Monoclinic WMoNi2 from first principles

The starting structure is a calculated one from the Alexandria database (agm003183220).

How was it computed?
We optimised the atoms and lattice with plane-wave r2SCAN in our DFT code, keeping the symmetry. For comparison we relaxed it with PBEsol (our DFT code).

Computing times, on virtual CPUs of a shared AMD EPYC server
Method | k-points | One run
r2SCAN (our DFT code) | 14×9×8 | 2 min on 1 CPU
PBEsol (our DFT code) | 14×9×8 | 72 s on 1 CPU
rSCAN (GPAW) | 14×9×8 | not given
HSE06 (our DFT code) | 11×7×7 | 1.8 min on 4 CPUs
HSEsol (our DFT code) | 11×7×7 | 74 s on 4 CPUs
RPA@r2SCAN (VASP) | n/a | not given
PBEsol+DMFT (w2dynamics) | 14×8×8 | not given
One run is the wall time to compute the 4-atom cell from scratch, at fixed geometry with those k-points, plus any analysis of its bands, orbitals and charges, which differs between methods. The RPA's time for a cell covers about twenty starts of its program, on the primitive cell and several k-meshes, which count as one run. DMFT's k-points and times are for primitive cells, which can have fewer atoms, and one run covers its bands and all the iterations of its loop.

The properties listed below are for a state with no moment on Ni. The plasma energy is the unscreened one, from the bands' slopes on the Fermi surface, which was sampled on a fine grid of its own, and not on the k-mesh. It is not the plasmon's energy, which is shifted by transitions between bands. Among metals that have been measured, Drude fits to optical data mostly come within 10% of such values for simple and noble metals. They are up to about 40% lower for transition metals and their compounds, and lower still for strongly correlated ones. The mean over directions is a root mean square. Spin-orbit coupling can matter with W: in tests on metals with 5d elements, it lowered the plasma energy by 5% typically and 17% at most. The resistivity is only the part that phonons cause in a perfect, ordered crystal, by the Boltzmann equation with harmonic phonons and no thermal expansion. In tests, half of 74 compounds measured 1.1 to 2 times r2SCAN's value, or 1.2 to 2.1 times PBEsol's, in part from their defects. A quarter measured more, carbides often several times as much, and a few about a third less than was computed. Spin-orbit coupling is left out, and can matter with W: in tests with Ta, W, Re, Ir and Pt, leaving it out put the resistivity 4 to 36% low. The mean over directions is the inverse of the mean conductivity, and is near a polycrystal's value.

Where are the atoms?
data_WMoNi2
_symmetry_space_group_name_H-M 'Pm'
_symmetry_Int_Tables_number 6
_cell_length_a 2.594
_cell_length_b 4.209
_cell_length_c 4.776
_cell_angle_alpha 90
_cell_angle_beta 95.76
_cell_angle_gamma 90
loop_
_atom_site_label
_atom_site_fract_x
_atom_site_fract_y
_atom_site_fract_z
Ni1 0.6438 0 0.4756
Ni2 0.637 0.5 0.1941
Mo1 0.2297 0.5 0.6694
W1 0.0455 0 0.9999

What does the calculation predict?
Property | Method and value
Formation energy (eV/atom) | r2SCAN gives 0.034, PBEsol gives −0.028
Volume per atom (Å³) | r2SCAN gives 12.97, PBEsol gives 12.82
Resistivity from phonons at 300 K (mean over directions), in μΩ cm | r2SCAN gives 20.5, PBEsol gives 20.4
Drude plasma energy (mean over directions), in eV | r2SCAN gives 5.45, PBEsol gives 5.49

It has no band gap in r2SCAN, and the states at the Fermi level are mainly Ni d, Mo d and W d. It has none in HSE06 or HSEsol either. The force field EAM disagrees on the volume per atom, giving 13.90 Å³. TM in the program VASP has no result, as its relaxation didn't settle in 14 steps. Dynamical mean-field theory (PBEsol+DMFT in w2dynamics; U = 3.2 eV and J = 0.53 eV on Mo d; U = 8.5 eV and J = 0.93 eV on Ni d) describes the paramagnet at 600 K. Such results depend on U and J. The paramagnet is a Fermi liquid. It has a mass enhancement of 1.3 and no large unscreened d moment.

What is known of its stability?
At 0 K, r2SCAN finds no imaginary vibration in a supercell of 180 atoms. In r2SCAN it is unstable against its elements. The RPA's numerical error is about 5 meV per atom in a crystal with a clear gap and 15 in one without, or at times three times that, so it doesn't resolve smaller differences. Its formation energies count from magnetic elements whose own energies can be 0.1 to 0.2 eV per atom off. In RPA@r2SCAN (VASP), at the r2SCAN geometry, this crystal's formation energy from the elements is 0.032 eV/atom.